Relaxed structures: Cs2ZrBr5I

In Cs2ZrBr5I, one Cs atom in 8 was replaced by K, Rb or Ba. All runs used one cell of 36 atoms, in which the atoms and the lattice relaxed.

Cs2ZrBr5I (I4mm), relaxed in r2SCAN+D3(BJ)-ATM:
{"group": "I4mm", "cell": {"a": 7.815, "c": 11.024}, "sites": [["Br", "2a", 0, 0, 0.0087], ["Br", "8c", 0.2382, 0.2382, 0.2516], ["Cs", "4b", 0, 0.5, 0.0001], ["I", "2a", 0, 0, 0.5089], ["Zr", "2a", 0, 0, 0.2472]]}

K substituting for Cs in Cs2ZrBr5I (I4mm), 1 in 8, relaxed in r2SCAN:
{"group": "Fmm2", "cell": {"a": 15.668, "b": 15.755, "c": 22.34}, "sites": [["Br", "8c", 0, 0.2429, 0.2554], ["Br", "8d", 0.2489, 0, 0.0065], ["Br", "16e", 0.1184, 0.1337, 0.8738], ["Br", "16e", 0.1189, 0.1296, 0.3769], ["Br", "16e", 0.1284, 0.1181, 0.1256], ["Br", "16e", 0.1335, 0.118, 0.6273], ["Cs", "4a", 0, 0, 0.5014], ["Cs", "4a", 0, 0, 0.7505], ["Cs", "4a", 0, 0, 0.9977], ["Cs", "8b", 0.25, 0.25, 0.0002], ["Cs", "8b", 0.25, 0.25, 0.2501], ["I", "8c", 0, 0.25, 0.0029], ["I", "8d", 0.2427, 0, 0.2538], ["K", "4a", 0, 0, 0.2457], ["Zr", "8c", 0, 0.2469, 0.3732], ["Zr", "8d", 0.247, 0, 0.1243]]}

K substituting for Cs in Cs2ZrBr5I (I4mm), 1 in 8, relaxed in PBEsol:
{"group": "Fmm2", "cell": {"a": 15.387, "b": 15.465, "c": 21.913}, "sites": [["Br", "8c", 0, 0.2437, 0.254], ["Br", "8d", 0.2489, 0, 0.0049], ["Br", "16e", 0.1197, 0.1321, 0.8741], ["Br", "16e", 0.1202, 0.1285, 0.3769], ["Br", "16e", 0.1275, 0.1195, 0.1257], ["Br", "16e", 0.132, 0.1192, 0.6272], ["Cs", "4a", 0, 0, 0.501], ["Cs", "4a", 0, 0, 0.7503], ["Cs", "4a", 0, 0, 0.9983], ["Cs", "8b", 0.25, 0.25, 0.0001], ["Cs", "8b", 0.25, 0.25, 0.25], ["I", "8c", 0, 0.25, 0.5042], ["I", "8d", 0.2435, 0, 0.2549], ["K", "4a", 0, 0, 0.247], ["Zr", "8c", 0, 0.2473, 0.3731], ["Zr", "8d", 0.2473, 0, 0.1241]]}

K substituting for Cs in Cs2ZrBr5I (I4mm), 1 in 8, relaxed in r2SCAN+D3(BJ)-ATM:
{"group": "Fmm2", "cell": {"a": 15.489, "b": 15.576, "c": 22.125}, "sites": [["Br", "8c", 0, 0.2424, 0.2545], ["Br", "8d", 0.2491, 0, 0.0056], ["Br", "16e", 0.1194, 0.1324, 0.8739], ["Br", "16e", 0.1203, 0.1286, 0.3774], ["Br", "16e", 0.1273, 0.1192, 0.1258], ["Br", "16e", 0.1321, 0.1193, 0.6277], ["Cs", "4a", 0, 0, 0.5013], ["Cs", "4a", 0, 0, 0.7513], ["Cs", "4a", 0, 0, 0.9973], ["Cs", "8b", 0.25, 0.25, 0.0002], ["Cs", "8b", 0.25, 0.25, 0.2505], ["I", "8c", 0, 0.2499, 0.004], ["I", "8d", 0.2423, 0, 0.2547], ["K", "4a", 0, 0, 0.239], ["Zr", "8c", 0, 0.2466, 0.3733], ["Zr", "8d", 0.2475, 0, 0.1245]]}

Rb substituting for Cs in Cs2ZrBr5I (I4mm), 1 in 8, relaxed in r2SCAN:
{"group": "Fmm2", "cell": {"a": 15.733, "b": 15.776, "c": 22.309}, "sites": [["Br", "8c", 0, 0.2464, 0.2553], ["Br", "8d", 0.249, 0, 0.0061], ["Br", "16e", 0.1182, 0.1303, 0.3759], ["Br", "16e", 0.1182, 0.1332, 0.8746], ["Br", "16e", 0.1298, 0.118, 0.1259], ["Br", "16e", 0.1331, 0.118, 0.6265], ["Cs", "4a", 0, 0, 0.5008], ["Cs", "4a", 0, 0, 0.7502], ["Cs", "4a", 0, 0, 0.9991], ["Cs", "8b", 0.25, 0.25, 0.0002], ["Cs", "8b", 0.25, 0.25, 0.25], ["I", "8c", 0, 0.2498, 0.5031], ["I", "8d", 0.2463, 0, 0.2537], ["Rb", "4a", 0, 0, 0.2497], ["Zr", "8c", 0, 0.2482, 0.3732], ["Zr", "8d", 0.248, 0, 0.1241]]}

Rb substituting for Cs in Cs2ZrBr5I (I4mm), 1 in 8, relaxed in PBEsol:
{"group": "Fmm2", "cell": {"a": 15.443, "b": 15.484, "c": 21.884}, "sites": [["Br", "8c", 0, 0.2468, 0.2539], ["Br", "8d", 0.249, 0, 0.0045], ["Br", "16e", 0.1195, 0.1317, 0.8749], ["Br", "16e", 0.1196, 0.1293, 0.3762], ["Br", "16e", 0.1287, 0.1194, 0.1259], ["Br", "16e", 0.1316, 0.1193, 0.6265], ["Cs", "4a", 0, 0, 0.5006], ["Cs", "4a", 0, 0, 0.7501], ["Cs", "4a", 0, 0, 0.9991], ["Cs", "8b", 0.25, 0.25, 0.0001], ["Cs", "8b", 0.25, 0.25, 0.2499], ["I", "8c", 0, 0.2499, 0.5044], ["I", "8d", 0.2467, 0, 0.2549], ["Rb", "4a", 0, 0, 0.2495], ["Zr", "8c", 0, 0.2485, 0.3732], ["Zr", "8d", 0.2483, 0, 0.1239]]}

Rb substituting for Cs in Cs2ZrBr5I (I4mm), 1 in 8, relaxed in r2SCAN+D3(BJ)-ATM:
{"group": "Fmm2", "cell": {"a": 15.556, "b": 15.596, "c": 22.057}, "sites": [["Br", "8c", 0, 0.2465, 0.254], ["Br", "8d", 0.249, 0, 0.0048], ["Br", "16e", 0.1193, 0.1291, 0.376], ["Br", "16e", 0.1194, 0.1319, 0.8748], ["Br", "16e", 0.1286, 0.1191, 0.1261], ["Br", "16e", 0.1318, 0.1192, 0.6265], ["Cs", "4a", 0, 0, 0.5009], ["Cs", "4a", 0, 0, 0.7501], ["Cs", "4a", 0, 0, 0.999], ["Cs", "8b", 0.25, 0.25, 0.0002], ["Cs", "8b", 0.25, 0.25, 0.2499], ["I", "8c", 0, 0.2497, 0.5041], ["I", "8d", 0.2464, 0, 0.2547], ["Rb", "4a", 0, 0, 0.2496], ["Zr", "8c", 0, 0.2483, 0.3731], ["Zr", "8d", 0.2481, 0, 0.124]]}

Ba substituting for Cs in Cs2ZrBr5I (I4mm), 1 in 8, spin-polarized, relaxed in r2SCAN (doubtful: the result may have an error that comes from the set-up or the analysis):
{"group": "Fmm2", "cell": {"a": 15.514, "b": 15.687, "c": 22.698}, "sites": [["Ba", "4a", 0, 0, 0.2164], ["Br", "8c", 0, 0.2168, 0.2582], ["Br", "8d", 0.2493, 0, 0.0087], ["Br", "16e", 0.1175, 0.1384, 0.8679], ["Br", "16e", 0.1221, 0.1253, 0.3838], ["Br", "16e", 0.1224, 0.1183, 0.1245], ["Br", "16e", 0.1348, 0.1209, 0.6315], ["Cs", "4a", 0, 0, 0.507], ["Cs", "4a", 0, 0, 0.7506], ["Cs", "4a", 0, 0, 0.9882], ["Cs", "8b", 0.25, 0.25, 0.0004], ["Cs", "8b", 0.25, 0.25, 0.2511], ["I", "8c", 0, 0.2472, 0.0021], ["I", "8d", 0.2292, 0, 0.2539], ["Zr", "8c", 0, 0.2388, 0.3754], ["Zr", "8d", 0.2475, 0, 0.1251]]}

Ba substituting for Cs in Cs2ZrBr5I (I4mm), 1 in 8, spin-polarized, relaxed in PBEsol (doubtful: the result may have an error that comes from the set-up or the analysis):
{"group": "Fmm2", "cell": {"a": 15.244, "b": 15.381, "c": 22.192}, "sites": [["Ba", "4a", 0, 0, 0.2174], ["Br", "8c", 0, 0.2159, 0.2566], ["Br", "8d", 0.2486, 0, 0.0074], ["Br", "16e", 0.1187, 0.1365, 0.8679], ["Br", "16e", 0.1219, 0.1193, 0.1249], ["Br", "16e", 0.124, 0.124, 0.384], ["Br", "16e", 0.1327, 0.1213, 0.6316], ["Cs", "4a", 0, 0, 0.5051], ["Cs", "4a", 0, 0, 0.7515], ["Cs", "4a", 0, 0, 0.9871], ["Cs", "8b", 0.25, 0.25, 0.2515], ["Cs", "8b", 0.25, 0.25, 0.499], ["I", "8c", 0, 0.2472, 0.0042], ["I", "8d", 0.229, 0, 0.2549], ["Zr", "8c", 0, 0.2388, 0.3756], ["Zr", "8d", 0.248, 0, 0.1248]]}

Ba substituting for Cs in Cs2ZrBr5I (I4mm), 1 in 8, spin-polarized, relaxed in r2SCAN+D3(BJ)-ATM (doubtful: the result may have an error that comes from the set-up or the analysis):
{"group": "Fmm2", "cell": {"a": 15.365, "b": 15.499, "c": 22.381}, "sites": [["Ba", "4a", 0, 0, 0.2204], ["Br", "8c", 0, 0.222, 0.2563], ["Br", "8d", 0.2488, 0, 0.0068], ["Br", "16e", 0.119, 0.1357, 0.8693], ["Br", "16e", 0.1222, 0.1193, 0.1252], ["Br", "16e", 0.1224, 0.1246, 0.3821], ["Br", "16e", 0.133, 0.1223, 0.6307], ["Cs", "4a", 0, 0, 0.5062], ["Cs", "4a", 0, 0, 0.7507], ["Cs", "4a", 0, 0, 0.9903], ["Cs", "8b", 0.25, 0.25, 0.0002], ["Cs", "8b", 0.25, 0.25, 0.2511], ["I", "8c", 0, 0.2483, 0.0034], ["I", "8d", 0.2319, 0, 0.2549], ["Zr", "8c", 0, 0.2407, 0.3753], ["Zr", "8d", 0.2484, 0, 0.1247]]}
